Relaxed structures: BeZnSe2

One point defect at a time was put into BeZnSe2: Be vacancy; Be-on-Zn antisite. The perfect cell has 36 atoms. Its lattice was held, and the atoms relaxed.

A neutral Be vacancy in BeZnSe2 (P3m1), 36-atom cell, spin-polarized, relaxed in PBE (VASP):
{"group": "R3m", "cell": {"a": 11.547, "c": 19.122}, "sites": [["Be", "3a", 0, 0, 0.3338], ["Be", "3a", 0, 0, 0.669], ["Be", "18c", 0.0009, 0.3353, 0.3337], ["Se", "3a", 0, 0, 0.1052], ["Se", "3a", 0, 0, 0.4515], ["Se", "3a", 0, 0, 0.7868], ["Se", "9b", 0.2144, 0.4288, 0.6303], ["Se", "9b", 0.2213, 0.1106, 0.6318], ["Se", "9b", 0.2221, 0.111, 0.2979], ["Se", "18c", 0.0022, 0.3348, 0.7845], ["Zn", "9b", 0.2097, 0.1048, 0.169], ["Zn", "9b", 0.2208, 0.4416, 0.5046], ["Zn", "9b", 0.2219, 0.4439, 0.1693]]}

A neutral Be-on-Zn antisite in BeZnSe2 (P3m1), 36-atom cell, relaxed in PBE (VASP):
{"group": "R3m", "cell": {"a": 11.547, "c": 19.122}, "sites": [["Be", "3a", 0, 0, 0.0549], ["Be", "9b", 0.1098, 0.2196, 0.8917], ["Be", "9b", 0.1102, 0.2204, 0.2209], ["Be", "9b", 0.1111, 0.5556, 0.223], ["Se", "3a", 0, 0, 0.1776], ["Se", "3a", 0, 0, 0.5199], ["Se", "3a", 0, 0, 0.8533], ["Se", "9b", 0.1037, 0.2075, 0.0104], ["Se", "9b", 0.1109, 0.2218, 0.339], ["Se", "9b", 0.1111, 0.5555, 0.3401], ["Se", "18c", 0.0002, 0.3325, 0.8539], ["Zn", "3a", 0, 0, 0.3908], ["Zn", "3a", 0, 0, 0.7243], ["Zn", "18c", 0.0007, 0.3318, 0.0576]]}
